Cs4Mg2Cd2As3P (Fmm2)

This crystal was built from Cs2MgCdP2 (P-4m2) by replacing 75% of the P by As in an ordered pattern.

Method
The geometry is from HSE06 (our DFT code, 420 eV cutoff) under symmetry constraints. Single-point runs followed with SCAN (VASP) and the hybrid DSH (VASP). Values from r2SCAN (our DFT code) follow a separate relaxation.

Computing times, on virtual CPUs of a shared Intel Xeon server
Method | k-points | One run
HSE06 (our DFT code) | 4×4×4 | 5.1 min on 4 CPUs
r2SCAN (our DFT code) | 4×4×4 | 2.5 min on 2 CPUs
SCAN (VASP) | 4×4×4 | not given
DSH (VASP) | 2×2×2 | not given
One run is the wall time to compute the 12-atom cell from scratch, at fixed geometry with those k-points, plus any analysis of its bands, orbitals and charges, which differs between methods. One run of DSH (VASP) leaves out the run for its permittivity.

The formation energy's elemental references include orthorhombic P. DSH is the doubly screened hybrid on PBE, with full exact exchange at short range, a share 1/ε∞ at long range, and a range that follows from the valence electrons' density. By the cell's electronic permittivity in r2SCAN, 1/ε∞ is 14.3%.

Structure
The crystal is orthorhombic (Fmm2). Its primitive cell in POSCAR format:
Cs4Mg2Cd2As3P
1.0
-4.6117 4.6133 0
-4.6117 -4.6133 0
4.6117 0 8.8657
Mg As P Cd Cs
2 3 1 2 4
Direct
0.0042 0.0042 0.0019
0.4977 0.4977 0.0019
0.6644 0.1644 0.8287
0.1644 0.6644 0.8287
0.8368 0.8368 0.1736
0.3321 0.3321 0.1643
0.003 0.4987 0.0017
0.4987 0.003 0.0017
0.4228 0.9228 0.3455
0.9228 0.4228 0.3455
0.0762 0.0762 0.6524
0.5771 0.5771 0.6541

Properties
Property | Method and value
Band gap (eV) | HSE06 gives 1.29, r2SCAN gives 1.06, SCAN gives 0.94, DSH gives 1.66
Formation energy (eV/atom) | HSE06 gives −0.613, r2SCAN gives −0.685
Volume per atom (Å³) | HSE06 gives 31.44, r2SCAN gives 31.02
Harmonic-mean electron mass (m_e) | r2SCAN gives 0.225
Harmonic-mean hole mass (m_e) | r2SCAN gives 0.58

In HSE06 the gap is nearly direct in this ordered cell.